Relaxed structures from a DFT study of interstitial C in GeO2 (P3121)

They can include metastable forms and reference structures, such as a clean host or a free molecule. Learned potentials proposed many of the starting structures, and made any amorphous part.

A periodic cell (CGe24O48, charge +2), relaxed in r2SCAN:
73
Lattice="-4.9875 -8.6387 0 -9.9751 0 0 0 0 -11.3487" pbc="T T T"
Ge -8.618 -6.449 -11.326
O -3.86 -4.361 -10.975
O -6.818 -0.178 -10.988
O -9.127 -4.861 -10.777
O -1.698 -0.444 -10.815
O -6.169 -2.756 -10.078
O -8.879 -7.584 -9.965
O -13.785 -7.092 -9.952
O -11.164 -3.023 -9.961
Ge -12.817 -8.524 -9.559
Ge -4.715 -3.627 -9.644
Ge -2.837 -0.267 -9.501
Ge -10.17 -4.375 -9.446
C -6.11 -5.273 -9.255
O -3.716 -1.794 -9.054
O -8.828 -1.263 -9.087
O -11.316 -5.61 -8.96
O -6.924 -5.901 -8.806
O -11.819 -8.265 -8.125
O -9.148 -3.914 -8.073
O -4.254 -4.016 -7.982
O -2.01 -0.065 -7.934
Ge -8.556 -2.304 -7.682
Ge -11.235 -6.704 -7.583
Ge -3.546 -2.507 -7.366
O -6.886 -2.513 -7.163
O -9.583 -6.941 -7.033
O -4.659 -7.218 -6.91
O -1.897 -2.806 -6.895
Ge -6.319 -7.708 -6.674
O -9.405 -1.587 -6.279
O -12.126 -5.984 -6.247
O -4.419 -1.59 -6.166
O -7.085 -6.246 -6.101
Ge -3.765 -6.287 -5.655
Ge -6.126 -1.836 -5.719
Ge -8.794 -6.24 -5.636
Ge -10.957 -2.022 -5.614
O -1.645 -0.309 -5.26
O -4.411 -4.705 -5.237
O -9.309 -4.635 -5.165
O -6.763 -0.268 -5.24
O -8.878 -7.355 -4.259
O -6.328 -2.897 -4.324
O -13.844 -7.291 -4.206
O -11.194 -2.889 -4.125
Ge -12.754 -8.619 -3.81
Ge -5.317 -4.234 -3.785
Ge -7.711 -8.543 -3.732
Ge -10.241 -4.318 -3.684
O -8.79 -1.354 -3.391
O -3.627 -1.339 -3.362
O -11.258 -5.691 -3.308
O -6.374 -5.518 -3.193
O -6.567 -8.199 -2.457
O -11.734 -8.309 -2.4
O -4.228 -3.881 -2.444
O -9.194 -3.977 -2.318
Ge -8.571 -2.37 -1.963
Ge -11.057 -6.761 -1.91
Ge -3.549 -2.356 -1.911
Ge -6.046 -6.614 -1.845
O -9.372 -7.049 -1.454
O -6.881 -2.559 -1.502
O -4.354 -6.709 -1.393
O -1.897 -2.642 -1.394
O -4.407 -1.552 -0.572
O -11.768 -5.999 -0.489
O -9.35 -1.662 -0.544
O -6.908 -6.194 -0.358
Ge -6.128 -1.7 -0.172
Ge -13.453 -6.059 -0.007
Ge -10.992 -1.98 -0.016

A periodic cell (CGe24O48, charge +4), relaxed in r2SCAN:
73
Lattice="-4.9875 -8.6387 0 -9.9751 0 0 0 0 -11.3487" pbc="T T T"
Ge -6.078 -1.939 -11.32
Ge -3.689 -6.268 -11.198
O -1.84 -0.077 -11.052
O -9.861 -5.111 -10.94
O -6.77 -0.362 -10.936
O -4.326 -4.69 -10.825
C -11.08 -5.399 -10.657
O -6.334 -2.955 -9.885
O -1.374 -2.368 -9.91
O -13.76 -7.337 -9.814
O -8.772 -7.236 -9.845
Ge -7.735 -8.633 -9.515
O -11.6 -5.044 -9.499
Ge -7.718 -0.071 -9.49
Ge -5.346 -4.331 -9.421
O -3.856 -1.281 -9.033
O -6.36 -5.671 -8.913
O -8.736 -1.391 -8.938
Ge -10.915 -3.524 -8.726
O -11.509 -8.437 -8.208
O -6.701 -8.392 -8.103
O -4.221 -3.973 -8.084
O -9.378 -3.899 -8.014
Ge -3.694 -2.361 -7.682
Ge -6.132 -6.811 -7.583
Ge -8.488 -2.418 -7.541
O -1.897 -2.737 -7.275
O -4.466 -6.998 -7.058
O -6.861 -2.8 -7.026
Ge -11.215 -7.591 -6.745
O -9.502 -7.248 -6.724
O -12.004 -6.139 -6.178
O -9.378 -1.675 -6.191
O -4.348 -1.697 -6.19
O -6.933 -6.216 -6.108
Ge -3.741 -6.2 -5.673
Ge -11.036 -1.967 -5.739
Ge -6 -2.039 -5.693
Ge -8.58 -6.28 -5.583
O -6.709 -0.324 -5.471
O -1.832 -0.454 -5.273
O -4.31 -4.615 -5.202
O -9.076 -4.667 -5.142
O -11.304 -3.072 -4.403
O -13.792 -7.291 -4.272
O -6.211 -2.851 -4.171
O -8.773 -7.355 -4.042
Ge -12.735 -8.62 -3.91
Ge -10.142 -4.245 -3.784
Ge -5.223 -4.265 -3.716
Ge -2.593 -0.121 -3.713
O -8.68 -1.358 -3.404
O -11.012 -5.724 -3.331
O -6.265 -5.612 -3.284
O -3.76 -1.312 -3.212
O -11.405 -8.432 -2.776
Ge -10.207 -7.166 -2.781
O -6.511 -8.262 -2.424
O -4.156 -3.979 -2.352
O -9.237 -3.859 -2.335
Ge -6.055 -6.636 -1.861
Ge -8.511 -2.309 -1.905
Ge -3.585 -2.409 -1.816
O -6.873 -2.64 -1.389
O -1.873 -2.563 -1.403
O -9.321 -7.406 -1.322
O -4.391 -6.905 -1.317
O -7.051 -5.867 -0.581
O -9.351 -1.521 -0.553
O -4.386 -1.742 -0.404
O -11.833 -6.026 -0.161
Ge -1.077 -1.609 -0.157
Ge -8.611 -6.444 -0.04

A periodic cell (CGe24O48), relaxed in r2SCAN:
73
Lattice="-4.9875 -8.6387 0 -9.9751 0 0 0 0 -11.3487" pbc="T T T"
Ge -8.629 -6.261 -11.346
O -4.093 -4.578 -10.976
O -9.338 -4.701 -10.931
O -6.784 -0.261 -10.926
O -1.693 -0.346 -10.851
O -8.878 -7.44 -10.049
O -11.32 -2.98 -9.961
O -6.152 -2.822 -9.977
O -13.739 -7.183 -9.91
Ge -5.105 -4.189 -9.573
Ge -12.714 -8.559 -9.467
Ge -10.255 -4.292 -9.474
Ge -2.753 -0.018 -9.471
O -11.246 -5.655 -8.968
O -7.534 -5.42 -9.038
O -3.767 -1.36 -8.976
O -8.768 -1.254 -8.98
C -6.365 -5.502 -8.825
O -11.662 -8.267 -8.081
O -6.724 -8.347 -8.054
O -4.106 -3.96 -8.118
O -9.322 -3.849 -8.046
Ge -11.028 -6.705 -7.569
Ge -3.535 -2.394 -7.563
Ge -8.591 -2.322 -7.583
Ge -5.986 -6.857 -7.437
O -9.356 -6.955 -7.086
O -6.919 -2.649 -7.118
O -1.87 -2.603 -7.052
O -4.323 -7.164 -6.941
O -11.843 -6.021 -6.155
O -4.407 -1.735 -6.177
O -9.36 -1.66 -6.139
O -6.839 -6.187 -6.023
Ge -8.55 -6.307 -5.653
Ge -6.083 -1.98 -5.709
Ge -13.491 -6.313 -5.615
Ge -11.03 -1.922 -5.645
O -4.238 -4.76 -5.2
O -9.151 -4.716 -5.197
O -6.718 -0.417 -5.203
O -1.682 -0.358 -5.144
O -8.817 -7.366 -4.264
O -11.214 -3.012 -4.272
O -6.281 -3.049 -4.316
O -13.655 -7.3 -4.166
Ge -10.175 -4.351 -3.805
Ge -5.238 -4.368 -3.794
Ge -7.681 -0.06 -3.767
Ge -2.733 -0.01 -3.764
O -3.745 -1.385 -3.354
O -11.234 -5.676 -3.338
O -8.77 -1.348 -3.276
O -6.294 -5.66 -3.233
O -11.613 -8.339 -2.396
O -9.169 -3.993 -2.397
O -4.222 -3.972 -2.403
O -6.741 -8.281 -2.34
Ge -11.031 -6.74 -1.944
Ge -8.581 -2.419 -1.884
Ge -3.593 -2.402 -1.921
Ge -6.107 -6.718 -1.831
O -9.352 -6.925 -1.464
O -4.431 -6.964 -1.355
O -6.897 -2.602 -1.405
O -1.923 -2.624 -1.416
O -4.407 -1.596 -0.574
O -11.854 -6.042 -0.546
O -9.404 -1.739 -0.479
O -6.917 -6.043 -0.404
Ge -6.077 -1.801 -0.06
Ge -13.52 -6.207 -0.032
Ge -1.114 -1.927 -0.012

A periodic cell (CGe24O48, charge +3, atomic moments summing to 0.8 μB), relaxed in r2SCAN:
73
Lattice="-4.9875 -8.6387 0 -9.9751 0 0 0 0 -11.3487" pbc="T T T"
Ge -13.55 -6.276 -11.256
Ge -11.014 -1.889 -11.304
Ge -6.027 -1.928 -11.325
O -9.793 -5.198 -11.213
C -10.969 -5.607 -10.865
O -6.735 -0.37 -10.901
O -1.734 -0.295 -10.939
O -4.184 -4.697 -10.81
O -13.745 -7.355 -9.89
O -8.678 -7.268 -9.903
O -6.286 -2.998 -9.941
O -11.379 -2.757 -9.815
O -11.402 -5.559 -9.663
Ge -7.748 -0.101 -9.489
Ge -2.711 -0.045 -9.486
Ge -5.254 -4.329 -9.441
O -6.29 -5.664 -8.959
O -8.822 -1.382 -8.976
O -3.878 -1.259 -8.981
Ge -11.148 -3.975 -8.547
O -11.585 -8.472 -8.164
O -6.716 -8.355 -8.054
O -9.426 -3.991 -8.058
O -4.204 -3.927 -8.059
Ge -6.155 -6.761 -7.588
Ge -8.668 -2.467 -7.601
Ge -3.715 -2.304 -7.59
O -7.006 -2.77 -7.079
O -2.006 -2.554 -7.069
O -4.502 -6.951 -7.019
Ge -11.275 -7.585 -6.733
O -9.56 -7.24 -6.731
O -12.031 -6.102 -6.187
O -7.001 -6.107 -6.163
O -9.427 -1.675 -6.19
O -4.529 -1.619 -6.187
Ge -3.764 -6.129 -5.66
Ge -6.178 -2.006 -5.744
Ge -1.117 -1.84 -5.675
Ge -8.64 -6.234 -5.622
O -6.815 -0.27 -5.441
O -9.184 -4.631 -5.204
O -4.323 -4.533 -5.209
O -1.819 -0.291 -5.204
O -11.275 -2.914 -4.279
O -13.805 -7.19 -4.234
O -6.318 -2.821 -4.205
O -8.808 -7.279 -4.054
Ge -12.769 -8.533 -3.852
Ge -10.145 -4.162 -3.786
Ge -5.257 -4.17 -3.733
Ge -2.614 -0.016 -3.66
O -11.019 -5.634 -3.303
O -6.245 -5.562 -3.304
O -8.729 -1.237 -3.292
O -3.707 -1.282 -3.179
O -11.407 -8.344 -2.758
Ge -10.21 -7.075 -2.758
O -6.5 -8.198 -2.392
O -9.095 -3.856 -2.42
O -4.188 -3.909 -2.367
Ge -5.965 -6.59 -1.896
Ge -8.489 -2.297 -1.87
Ge -3.514 -2.389 -1.795
O -9.186 -7.43 -1.409
O -4.303 -6.87 -1.386
O -6.813 -2.559 -1.431
O -1.832 -2.658 -1.346
O -6.925 -5.878 -0.564
O -11.782 -6.068 -0.447
O -9.33 -1.704 -0.436
O -4.331 -1.721 -0.388
Ge -8.493 -6.481 -0.091

A periodic cell (CGe24O48, charge +2), relaxed in r2SCAN:
73
Lattice="-4.9875 -8.6387 0 -9.9751 0 0 0 0 -11.3487" pbc="T T T"
Ge -1.206 -2.086 -11.272
O -9.237 -4.77 -10.873
O -1.719 -0.491 -10.772
O -4.06 -4.649 -10.689
O -6.884 -0.606 -10.737
Ge -8.597 -0.516 -10.452
O -14.009 -7.478 -10.332
O -11.404 -3.276 -10
O -6.308 -3.143 -10.001
O -8.698 -7.317 -9.945
Ge -10.349 -4.62 -9.524
Ge -5.21 -4.368 -9.386
Ge -2.74 -0.027 -9.397
O -9.476 -1.307 -9.157
O -6.226 -5.735 -8.986
O -11.298 -6.002 -8.949
O -3.815 -1.339 -8.902
O -9.343 -4.061 -8.146
O -6.755 -8.31 -7.972
O -4.376 -3.872 -7.899
O -11.831 -8.578 -7.787
Ge -9.094 -2.369 -7.812
O -7.261 -2.138 -7.612
Ge -6.096 -6.738 -7.542
Ge -3.497 -2.398 -7.52
Ge -11.094 -6.865 -7.426
C -6.658 -1.097 -7.199
O -4.414 -6.929 -7.068
O -1.786 -2.601 -7.131
O -9.425 -7.098 -6.967
O -6.94 -5.939 -6.213
O -9.424 -1.733 -6.218
O -11.936 -6.052 -6.137
O -4.013 -1.638 -5.989
Ge -8.576 -6.226 -5.649
Ge -3.649 -6.23 -5.641
Ge -1.119 -1.895 -5.625
Ge -5.688 -1.448 -5.479
O -9.296 -4.68 -5.211
O -4.173 -4.627 -5.172
O -1.6 -0.291 -5.111
O -11.301 -8.624 -4.724
O -6.234 -2.811 -4.501
O -13.82 -7.332 -4.283
O -11.319 -2.982 -4.259
O -8.678 -7.221 -4.21
Ge -5.263 -4.157 -3.87
Ge -10.278 -4.323 -3.788
Ge -7.619 -8.532 -3.73
Ge -12.672 -8.469 -3.605
O -6.363 -5.437 -3.36
O -8.707 -1.246 -3.285
O -3.745 -1.178 -3.253
O -11.26 -5.67 -3.228
O -9.305 -3.883 -2.36
O -4.319 -3.799 -2.416
O -6.605 -8.127 -2.349
O -11.91 -8.141 -2.051
Ge -6.041 -6.5 -1.982
Ge -8.551 -2.369 -1.956
Ge -3.589 -2.295 -1.905
Ge -11.019 -6.639 -1.769
O -4.322 -6.585 -1.614
O -9.339 -6.976 -1.389
O -6.91 -2.654 -1.432
O -1.906 -2.59 -1.444
O -6.822 -5.934 -0.495
O -4.405 -1.671 -0.453
O -11.817 -5.912 -0.362
O -9.418 -1.642 -0.433
Ge -3.567 -6.153 -0.083
Ge -8.47 -6.285 -0.012
Ge -6.053 -2.055 0

A periodic cell (CGe24O48, charge +1, atomic moments summing to 0.8 μB), relaxed in r2SCAN:
73
Lattice="-4.9875 -8.6387 0 -9.9751 0 0 0 0 -11.3487" pbc="T T T"
Ge -6.033 -1.988 -11.317
Ge -10.867 -2.01 -11.154
O -4.297 -4.795 -10.987
O -6.665 -0.41 -10.866
O -9.201 -4.767 -10.784
O -1.688 -0.469 -10.811
O -8.86 -7.474 -10.007
O -13.762 -7.396 -9.967
O -6.275 -3.049 -9.927
O -11.032 -2.918 -9.659
Ge -5.224 -4.4 -9.536
Ge -7.705 -0.07 -9.485
Ge -2.758 -0.082 -9.453
Ge -10.154 -4.404 -9.342
O -6.24 -5.775 -9.144
O -11.331 -5.649 -8.969
O -8.729 -1.418 -8.999
O -3.749 -1.425 -8.883
O -11.709 -8.326 -8.059
O -4.208 -4.088 -8.107
O -6.866 -8.23 -7.999
O -9.116 -4.057 -7.939
Ge -11.156 -6.732 -7.585
Ge -6.145 -6.663 -7.627
Ge -3.541 -2.562 -7.558
Ge -8.608 -2.4 -7.54
O -4.51 -6.971 -7.065
O -9.442 -6.767 -7.136
O -6.931 -2.656 -7.058
O -1.916 -2.789 -6.937
O -6.941 -5.649 -6.413
O -11.957 -6.087 -6.16
O -9.439 -1.588 -6.21
O -4.403 -1.882 -6.112
Ge -8.627 -5.738 -5.915
Ge -3.662 -6.291 -5.68
Ge -6.124 -2.053 -5.636
Ge -1.112 -1.872 -5.641
O -9.334 -4.281 -5.251
O -1.803 -0.291 -5.296
Ge -8.545 -8.516 -5.229
O -6.603 -0.424 -5.159
O -4.221 -4.713 -5.145
O -8.624 -6.861 -4.534
O -13.789 -7.387 -4.304
O -6.27 -3.059 -4.201
O -11.27 -2.764 -4.108
Ge -7.712 -0.034 -3.821
Ge -5.149 -4.325 -3.695
Ge -10.259 -4.17 -3.728
O -3.818 -0.641 -3.476
O -6.185 -5.698 -3.251
O -11.267 -5.559 -3.338
O -8.702 -1.391 -3.306
C -2.941 -0.703 -2.601
O -11.684 -8.252 -2.451
O -4.018 -3.789 -2.456
O -6.96 -8.511 -2.381
O -9.171 -3.956 -2.353
Ge -11.116 -6.664 -1.964
Ge -6.191 -6.855 -1.938
Ge -8.484 -2.406 -1.875
Ge -3.296 -2.414 -1.614
O -9.455 -6.927 -1.457
O -4.541 -7.182 -1.425
O -6.806 -2.662 -1.409
O -1.75 -2.989 -1.009
O -12.002 -6.092 -0.56
O -6.987 -6.217 -0.523
O -9.269 -1.678 -0.459
O -4.325 -1.794 -0.318
Ge -13.659 -6.395 -0.067
Ge -8.664 -6.347 0.001

A periodic cell (CGe54O108, charge +2), relaxed in r2SCAN:
163
Lattice="7.4813 -4.3193 -11.3487 0 8.6387 -11.3487 7.4813 4.3193 11.3487" pbc="T T T"
O 7.844 5.721 -18.218
Ge 6.183 5.231 -17.979
O 7.884 2.682 -17.655
Ge 6.3 2.206 -17.094
O 5.736 3.951 -16.637
O 6.18 1.363 -15.575
O 8.654 5.701 -15.538
Ge 7.228 0.013 -15.076
Ge 4.653 4.355 -15.126
Ge 9.714 4.357 -15.119
O 8.697 2.984 -14.691
O 6.119 7.343 -14.65
O 11.196 7.345 -14.568
O 5.75 4.717 -13.817
O 8.231 0.418 -13.691
O 10.719 4.678 -13.713
Ge 8.907 1.982 -13.255
Ge 11.354 6.239 -13.2
Ge 6.325 6.303 -13.242
O 5.571 1.755 -12.808
O 7.977 5.977 -12.753
O 3.05 6.054 -12.783
O 8.063 2.758 -11.889
O 10.491 6.871 -11.797
O 5.497 6.993 -11.848
Ge 6.348 2.615 -11.489
Ge 3.816 6.772 -11.361
Ge 8.816 6.595 -11.326
O 5.633 4.124 -10.965
O 8.622 -0.072 -10.941
O 10.759 3.901 -10.867
O 3.163 8.345 -10.91
O 8.215 8.167 -10.827
O 13.207 8.209 -10.791
O 6.332 1.567 -10.041
O 8.563 5.435 -10
O 8.702 -2.784 -9.933
O 11.264 1.324 -9.942
O 13.679 5.602 -9.94
O 3.599 5.726 -9.949
Ge 7.78 0.685 -9.625
Ge 9.654 4.144 -9.528
Ge 4.653 4.389 -9.499
Ge 7.164 8.597 -9.481
Ge 2.171 8.737 -9.504
Ge 12.094 8.428 -9.447
C 6.369 -0.935 -9.198
O 8.784 2.628 -9.031
O 3.675 2.998 -9.042
O 11.079 7.051 -9.036
O 6.109 7.28 -8.995
O 1.112 7.412 -9.023
O 5.546 -1.561 -8.75
O 5.678 4.684 -8.092
O 3.173 9.037 -8.083
O 8.151 8.981 -8.067
O 8.286 0.371 -7.971
O 10.507 4.503 -8.018
O 13.074 8.634 -7.974
Ge 1.351 6.32 -7.656
Ge 3.858 1.986 -7.6
Ge 11.206 6.062 -7.573
Ge 6.305 6.25 -7.574
Ge 8.98 1.9 -7.364
O 5.545 1.752 -7.123
O 7.974 5.997 -7.081
O 2.993 6.098 -7.088
O 12.872 5.781 -7.038
O 10.633 1.634 -6.917
O 10.384 -1.655 -6.258
O 3.066 2.688 -6.183
O 10.47 6.904 -6.215
O 5.504 6.978 -6.182
O 13.126 2.627 -6.122
O 8.036 2.721 -6.148
O 5.405 -1.958 -6.038
Ge 8.774 -1.968 -5.662
Ge 6.337 2.446 -5.704
Ge 1.395 2.454 -5.672
Ge 8.797 6.693 -5.684
Ge 3.832 6.77 -5.686
Ge 3.675 -1.94 -5.641
Ge 11.482 2.4 -5.557
O 8.098 -0.394 -5.263
O 3.193 -0.331 -5.178
O 0.714 4.006 -5.171
O 5.725 4.019 -5.224
O 10.771 3.964 -5.174
O 3.199 8.344 -5.21
O 8.212 8.276 -5.201
O 1.188 1.421 -4.251
O 6.153 1.372 -4.313
O 8.665 5.63 -4.278
O 3.659 5.701 -4.289
O 10.989 9.89 -4.278
O 6.153 9.984 -4.249
O 11.271 1.398 -4.127
Ge 7.168 0.026 -3.814
Ge 2.202 0.074 -3.759
Ge 9.718 4.308 -3.792
Ge 4.718 4.377 -3.813
Ge 7.209 8.654 -3.795
Ge 12.273 0.018 -3.679
O 11.231 7.233 -3.403
O 3.694 3.028 -3.328
O 8.707 2.954 -3.309
O 6.19 7.304 -3.316
O 8.656 11.683 -3.295
O 13.628 3.057 -3.183
O 8.239 0.334 -2.447
O 3.264 0.411 -2.395
O 5.738 4.696 -2.406
O 10.737 4.658 -2.386
O 8.244 9.021 -2.411
O 13.355 0.375 -2.326
Ge 8.892 1.88 -1.92
Ge 3.953 1.966 -1.941
Ge 6.416 6.245 -1.924
Ge 11.364 6.229 -1.94
Ge 8.85 10.594 -1.915
Ge 13.887 1.972 -1.806
O 5.63 1.713 -1.473
O 10.558 1.601 -1.404
O 0.624 1.9 -1.358
O 3.084 6.013 -1.406
O 8.091 6.003 -1.447
O 5.546 10.31 -1.38
O 8.107 2.553 -0.49
O 3.209 2.653 -0.492
O 5.619 6.939 -0.505
O 10.562 6.953 -0.549
O 8.042 11.269 -0.497
O 13.029 2.515 -0.353
Ge 11.32 2.247 0.043
Ge 6.417 2.372 -0.032
Ge 1.535 2.554 0.002
Ge 3.958 6.67 -0.019
Ge 8.895 6.691 -0.033
Ge 6.386 10.985 0.015
O 5.825 3.948 0.483
O 8.268 8.253 0.475
O 10.769 3.836 0.557
O 11.099 1.161 1.432
O 6.163 1.307 1.354
O 8.708 5.627 1.36
Ge 4.817 4.301 1.887
Ge 9.716 4.295 1.902
Ge 7.25 8.594 1.876
O 3.711 3.015 2.36
O 8.626 3.001 2.382
O 6.209 7.274 2.391
O 5.792 4.655 3.32
O 10.748 4.712 3.279
O 8.252 9.037 3.264
Ge 8.754 1.915 3.764
Ge 3.826 1.951 3.763
Ge 6.415 6.229 3.799
O 5.472 1.697 4.312
O 10.429 1.685 4.271
O 8.1 6.041 4.269
O 7.979 2.623 5.182
Ge 6.311 2.402 5.695
O 5.694 3.972 6.196

A periodic cell (CGe54O108, charge +4), relaxed in r2SCAN:
163
Lattice="7.4813 -4.3193 -11.3487 0 8.6387 -11.3487 7.4813 4.3193 11.3487" pbc="T T T"
O 8.02 2.616 -17.472
Ge 6.328 2.391 -17.008
O 5.701 3.964 -16.54
O 6.174 1.321 -15.609
O 3.671 5.68 -15.613
O 8.62 5.701 -15.622
Ge 7.248 0.015 -15.136
Ge 4.689 4.324 -15.135
Ge 9.69 4.416 -15.118
O 8.765 2.998 -14.715
O 11.251 7.277 -14.708
O 6.159 7.352 -14.565
O 8.297 0.394 -13.765
O 10.804 4.712 -13.813
O 5.731 4.667 -13.747
Ge 8.862 1.974 -13.257
Ge 6.333 6.214 -13.194
Ge 11.388 6.294 -13.244
O 5.554 1.675 -12.785
O 8.032 6.007 -12.773
O 3.079 6.003 -12.749
O 8.013 2.656 -11.872
O 10.498 7.066 -11.934
O 5.537 6.921 -11.792
Ge 6.331 2.415 -11.388
Ge 11.314 2.696 -11.44
Ge 8.847 6.775 -11.402
Ge 3.859 6.682 -11.32
Ge 8.773 -2.002 -11.206
O 10.558 4.228 -11.026
O 8.136 8.329 -10.951
O 5.715 3.975 -10.857
O 3.175 8.245 -10.853
O 13.237 8.261 -10.875
O 8.204 -0.389 -10.848
O 6.164 1.38 -9.953
O 10.989 1.911 -9.871
O 3.658 5.645 -9.904
O 13.669 5.621 -9.933
O 8.637 5.814 -9.926
O 8.684 -3.032 -9.799
Ge 7.14 0.009 -9.486
Ge 9.663 4.454 -9.497
Ge 7.204 8.582 -9.471
Ge 12.192 8.604 -9.492
Ge 4.704 4.306 -9.446
Ge 2.202 8.518 -9.413
O 6.14 -1.337 -8.988
O 6.132 7.283 -8.98
O 11.165 7.259 -9.019
O 3.678 2.965 -8.945
O 8.56 3.166 -8.937
O 1.121 7.237 -8.923
Ge 11.462 0.806 -8.65
O 8.236 0.415 -8.135
O 10.748 4.657 -8.122
O 3.353 8.833 -8.106
O 8.231 8.937 -8.089
O 13.191 8.963 -8.078
O 5.692 4.658 -8.012
Ge 6.294 -2.419 -7.596
Ge 3.864 1.897 -7.561
Ge 8.697 2.024 -7.628
Ge 6.371 6.227 -7.591
Ge 11.372 6.231 -7.599
Ge 1.298 6.177 -7.519
O 10.5 1.587 -7.225
O 7.971 -2.632 -7.087
O 8.028 5.981 -7.083
O 13.032 5.987 -7.07
O 10.541 10.214 -7.127
O 5.544 1.681 -6.995
O 2.99 5.961 -7.043
O 5.461 10.087 -6.814
Ge 3.777 9.686 -6.665
O 10.421 -1.798 -6.203
O 5.518 -1.706 -6.181
O 13.021 2.691 -6.205
O 10.543 6.909 -6.192
O 5.518 6.965 -6.204
O 8.034 2.52 -6.073
O 3.094 2.568 -6.115
Ge 3.838 -1.996 -5.736
Ge 8.72 -1.891 -5.696
Ge 11.394 2.37 -5.68
Ge 3.877 6.643 -5.716
Ge 8.866 6.723 -5.711
Ge 1.415 2.359 -5.625
Ge 6.321 2.455 -5.64
O 3.122 -0.431 -5.355
O 10.57 3.857 -5.317
O 3.284 8.384 -5.32
O 8.129 -0.303 -5.204
O 0.763 3.932 -5.197
O 8.207 8.279 -5.219
O 5.838 4.035 -5.077
O 11.161 1.236 -4.38
O 8.657 5.666 -4.307
O 1.221 1.31 -4.221
O 3.696 5.738 -4.221
O 6.058 1.323 -4.137
O 6.258 9.999 -4.142
Ge 2.2 -0.113 -3.888
Ge 12.288 -0.017 -3.811
Ge 9.68 4.328 -3.836
Ge 7.276 8.614 -3.756
Ge 7.276 -0.04 -3.69
Ge 4.789 4.455 -3.701
O 3.865 3 -3.275
O 8.626 3.013 -3.31
O 13.737 2.965 -3.291
O 6.201 7.293 -3.292
O 11.133 7.308 -3.31
O 8.647 11.588 -3.264
Ge 4.64 1.5 -2.832
O 3.464 0.242 -2.677
O 10.755 4.656 -2.481
O 8.298 0.43 -2.364
O 13.259 0.372 -2.394
O 8.29 8.933 -2.351
O 5.709 4.762 -2.244
Ge 13.934 1.918 -1.888
Ge 8.864 2.034 -1.863
Ge 11.359 6.225 -1.934
Ge 8.878 10.518 -1.865
Ge 6.4 6.34 -1.823
O 5.617 1.314 -1.408
O 0.663 1.68 -1.356
O 10.526 1.772 -1.402
O 3.052 6.08 -1.362
O 5.536 10.285 -1.354
O 8.047 6.012 -1.343
O 7.883 2.77 -0.552
O 13.1 2.589 -0.483
O 10.585 6.887 -0.491
O 8.056 11.236 -0.479
O 5.546 7.068 -0.448
Ge 6.316 2.18 -0.059
O 3.138 2.598 -0.097
Ge 11.414 2.391 -0.001
Ge 8.923 6.696 0.036
Ge 6.387 11.004 0.018
O 5.096 3.503 0.473
O 10.756 3.953 0.467
O 8.292 8.272 0.502
C 3.872 3.217 0.755
O 6.168 1.319 1.445
O 11.17 1.312 1.37
O 8.706 5.632 1.432
O 3.364 3.572 1.909
Ge 9.754 4.29 1.882
Ge 7.246 8.62 1.875
O 8.701 2.955 2.344
O 6.229 7.262 2.368
O 10.787 4.636 3.276
O 5.556 4.809 3.338
O 8.2 8.922 3.335
Ge 8.881 1.866 3.721
Ge 6.467 6.295 3.809
O 8.082 5.925 4.331
O 8.039 2.577 5.109
Ge 6.435 2.328 5.746
O 5.796 3.93 6.124
